Crystal record: Hf2ZrMoSe8 (C2/m)

Hf2ZrMoSe8 was built from Hf3TiSe8 (R-3m) by replacing 33.3% of the Hf by Zr in an ordered pattern, then replacing Ti by Mo.

How was it computed?
Structure relaxed by rev-vdW-DF2 in the program VASP. Also run on that structure: BEEF-vdW (VASP).

Computing times, on virtual CPUs of a shared AMD EPYC server
Method | k-points | One run
rev-vdW-DF2 (VASP) | 5×5×5 | not given
BEEF-vdW (VASP) | 5×5×5 | not given
r2SCAN+rVV10 (VASP) | 5×5×5 | not given
HSE06 (VASP) | 3×3×3 | not given
PBEsol+DMFT (w2dynamics) | 6×6×6 | 25 min on 8 CPUs
One run is the wall time to compute the 12-atom cell from scratch, at fixed geometry with those k-points, plus any analysis of its bands, orbitals and charges, which differs between methods. DMFT's k-points and times are for primitive cells, which can have fewer atoms, and one run covers its bands and all the iterations of its loop.

BEEF-vdW is a GGA with nonlocal correlation for dispersion forces, fitted with surface chemistry in mind. The density of states is a broadened average over interpolated bands, and can be 20% or more from the value at the Fermi level itself. The spins were started parallel, and another order may lie lower. A review of the runs doubts the spin moment per atom from HSE06 (VASP), as a missing or small moment may come from starting with too little spin, or none.

What does the calculation predict?
Formation energy (eV/atom): rev-vdW-DF2 gives −1.058
Spin moment per atom (μB): rev-vdW-DF2 gives 0.05, BEEF-vdW gives 0.13
Volume per atom (Å³): rev-vdW-DF2 gives 24.18
Density of states within 0.4 eV of E_F (states/eV per atom): rev-vdW-DF2 gives 0.47, BEEF-vdW gives 0.39

It has no band gap in rev-vdW-DF2, and the states at the Fermi level are mainly Mo d and Se p. Dynamical mean-field theory (PBEsol+DMFT in w2dynamics; U = 3.2 eV and J = 0.53 eV on Mo d; a static U of 3 eV on Se p) describes the paramagnet at 600 K. Such results depend on U and J, and some true Mott insulators stay metals. The paramagnet is a metal whose quasiparticles are damped, so its mass enhancement is rough. It has a mass enhancement of 1.7 and unscreened d moments of up to 1.2 μB.

Where are the atoms?
data_Hf2ZrMoSe8
_symmetry_space_group_name_H-M 'C2/m'
_symmetry_Int_Tables_number 12
_cell_length_a 12.586
_cell_length_b 7.252
_cell_length_c 7.614
_cell_angle_alpha 90
_cell_angle_beta 123.38
_cell_angle_gamma 90
loop_
_atom_site_label
_atom_site_fract_x
_atom_site_fract_y
_atom_site_fract_z
Mo1 0 0.5 0.5
Se1 0.7458 0 0.241
Se2 0.4973 0.2415 0.2457
Se3 0.2536 0 0.2471
Zr1 0 0 0.5
Hf1 0.25 0.25 0.5